Relaxed structures: V2Ru2Ga

Films of V2Ru2Ga with (110) faces were cut to different thicknesses. Each has the bulk's composition, and bare surfaces. Indices refer to the conventional cell of the ordered crystal (Cmcm). The in-plane lattice was held at the bulk's, and all atoms relaxed.

The (110) surface of V2Ru2Ga (Cmcm), 5.9 Å film, relaxed in r2SCAN:
20
Lattice="4.1833 0 0 0 10.7089 0 0 0 18.6336" pbc="T T F"
Ga 3.137 3.18 6.651
V 1.046 1.109 6.763
V 1.046 4.966 7.117
Ru 3.137 7.47 7.456
Ru 1.046 9.66 7.743
Ru 3.137 0.911 7.993
Ru 1.046 2.977 8.29
V 3.137 5.133 8.493
Ga 1.046 7.063 8.731
V 3.137 9.237 8.924
V 1.046 0.625 9.71
Ga 3.137 2.8 9.903
V 1.046 4.729 10.141
Ru 3.137 6.886 10.344
Ru 1.046 8.951 10.641
Ru 3.137 0.202 10.891
Ru 1.046 2.392 11.178
V 3.137 4.897 11.516
V 3.137 8.753 11.87
Ga 1.046 6.683 11.983

The (110) surface of V2Ru2Ga (Cmcm), 5.9 Å film, relaxed in PBEsol:
20
Lattice="4.1532 0 0 0 10.668 0 0 0 18.6336" pbc="T T F"
Ga 3.115 3.168 6.646
V 1.038 1.105 6.763
V 1.038 4.974 7.137
Ru 3.115 7.441 7.468
Ru 1.038 9.623 7.742
Ru 3.115 0.905 7.994
Ru 1.038 2.971 8.285
V 3.115 5.1 8.501
Ga 1.038 7.045 8.746
V 3.115 9.197 8.932
V 1.038 0.627 9.702
Ga 3.115 2.78 9.887
V 1.038 4.725 10.133
Ru 3.115 6.854 10.348
Ru 1.038 8.92 10.64
Ru 3.115 0.202 10.892
Ru 1.038 2.384 11.166
V 3.115 4.851 11.496
V 3.115 8.72 11.87
Ga 1.038 6.657 11.988

The (110) surface of V2Ru2Ga (Cmcm), 8.9 Å film, relaxed in r2SCAN:
30
Lattice="4.1833 0 0 0 10.7089 0 0 0 21.6028" pbc="T T F"
V 1.046 1.078 6.687
Ga 3.137 3.187 6.654
V 1.046 5.024 7.14
Ru 3.137 7.494 7.474
Ru 1.046 9.669 7.736
Ru 3.137 0.894 7.956
Ru 1.046 2.959 8.246
V 3.137 5.167 8.516
Ga 1.046 7.118 8.783
V 3.137 9.182 8.985
V 1.046 0.564 9.546
Ga 3.137 2.782 9.782
V 1.046 4.761 10.033
Ru 3.137 6.958 10.351
Ru 1.046 9.07 10.707
Ru 3.137 0.369 10.896
Ru 1.046 2.482 11.252
V 3.137 4.678 11.57
Ga 1.046 6.658 11.821
V 3.137 8.876 12.057
V 1.046 0.258 12.618
Ga 3.137 2.321 12.819
V 1.046 4.273 13.087
Ru 3.137 6.48 13.357
Ru 1.046 8.546 13.647
Ru 3.137 10.48 13.867
Ru 1.046 1.945 14.128
V 3.137 4.415 14.463
Ga 1.046 6.253 14.949
V 3.137 8.361 14.916

The (110) surface of V2Ru2Ga (Cmcm), 8.9 Å film, relaxed in PBEsol:
30
Lattice="4.1532 0 0 0 10.668 0 0 0 21.6028" pbc="T T F"
V 1.038 1.08 6.695
Ga 3.115 3.181 6.653
V 1.038 5.029 7.167
Ru 3.115 7.497 7.485
Ru 1.038 9.636 7.724
Ru 3.115 0.892 7.962
Ru 1.038 2.958 8.252
V 3.115 5.137 8.536
Ga 1.038 7.101 8.794
V 3.115 9.149 8.999
V 1.038 0.555 9.541
Ga 3.115 2.769 9.781
V 1.038 4.754 10.031
Ru 3.115 6.926 10.357
Ru 1.038 9.033 10.709
Ru 3.115 0.371 10.894
Ru 1.038 2.478 11.246
V 3.115 4.649 11.572
Ga 1.038 6.634 11.822
V 3.115 8.849 12.062
V 1.038 0.255 12.604
Ga 3.115 2.303 12.809
V 1.038 4.267 13.067
Ru 3.115 6.446 13.351
Ru 1.038 8.511 13.641
Ru 3.115 10.436 13.879
Ru 1.038 1.907 14.118
V 3.115 4.375 14.436
V 3.115 8.324 14.907
Ga 1.038 6.223 14.95

The (110) surface of V2Ru2Ga (Cmcm), 11.9 Å film, relaxed in r2SCAN:
40
Lattice="4.1833 0 0 0 10.7089 0 0 0 24.5719" pbc="T T F"
Ga 3.137 3.177 6.649
V 1.046 1.063 6.676
V 1.046 5.017 7.124
Ru 3.137 7.523 7.464
Ru 1.046 9.674 7.731
Ru 3.137 0.892 7.961
Ru 1.046 2.967 8.242
V 3.137 5.172 8.502
Ga 1.046 7.117 8.763
V 3.137 9.178 9.013
V 1.046 0.565 9.515
Ga 3.137 2.772 9.776
V 1.046 4.778 10.014
Ru 3.137 6.975 10.334
Ru 1.046 9.068 10.715
Ru 3.137 0.345 10.928
Ru 1.046 2.475 11.249
V 3.137 4.701 11.565
Ga 1.046 6.679 11.831
V 3.137 8.773 12.075
V 1.046 0.243 12.497
Ga 3.137 2.337 12.741
V 1.046 4.316 13.007
Ru 3.137 6.541 13.323
Ru 1.046 8.672 13.644
Ru 3.137 10.657 13.857
Ru 1.046 2.041 14.238
V 3.137 4.238 14.558
Ga 1.046 6.244 14.796
V 3.137 8.451 15.057
V 1.046 10.547 15.559
Ga 3.137 1.899 15.809
V 1.046 3.844 16.07
Ru 3.137 6.049 16.33
Ru 1.046 8.124 16.611
Ru 3.137 10.051 16.841
Ru 1.046 1.493 17.108
V 3.137 3.999 17.448
Ga 1.046 5.839 17.922
V 3.137 7.953 17.896

The (110) surface of V2Ru2Ga (Cmcm), 11.9 Å film, relaxed in PBEsol:
40
Lattice="4.1532 0 0 0 10.668 0 0 0 24.5719" pbc="T T F"
V 1.038 1.05 6.702
Ga 3.115 3.167 6.655
V 1.038 5.014 7.148
Ru 3.115 7.524 7.482
Ru 1.038 9.623 7.731
Ru 3.115 0.885 7.975
Ru 1.038 2.966 8.254
V 3.115 5.148 8.523
Ga 1.038 7.089 8.779
V 3.115 9.148 9.044
V 1.038 0.561 9.525
Ga 3.115 2.763 9.779
V 1.038 4.766 10.025
Ru 3.115 6.94 10.346
Ru 1.038 9.023 10.71
Ru 3.115 0.349 10.934
Ru 1.038 2.473 11.248
V 3.115 4.678 11.569
Ga 1.038 6.654 11.834
V 3.115 8.75 12.086
V 1.038 0.232 12.486
Ga 3.115 2.328 12.738
V 1.038 4.304 13.003
Ru 3.115 6.509 13.324
Ru 1.038 8.633 13.638
Ru 3.115 10.627 13.862
Ru 1.038 2.042 14.226
V 3.115 4.216 14.547
Ga 1.038 6.219 14.793
V 3.115 8.421 15.047
V 1.038 10.502 15.528
Ga 3.115 1.893 15.793
V 1.038 3.834 16.049
Ru 3.115 6.015 16.318
Ru 1.038 8.096 16.597
Ru 3.115 10.027 16.841
Ru 1.038 1.458 17.089
V 3.115 3.968 17.424
Ga 1.038 5.815 17.916
V 3.115 7.932 17.87
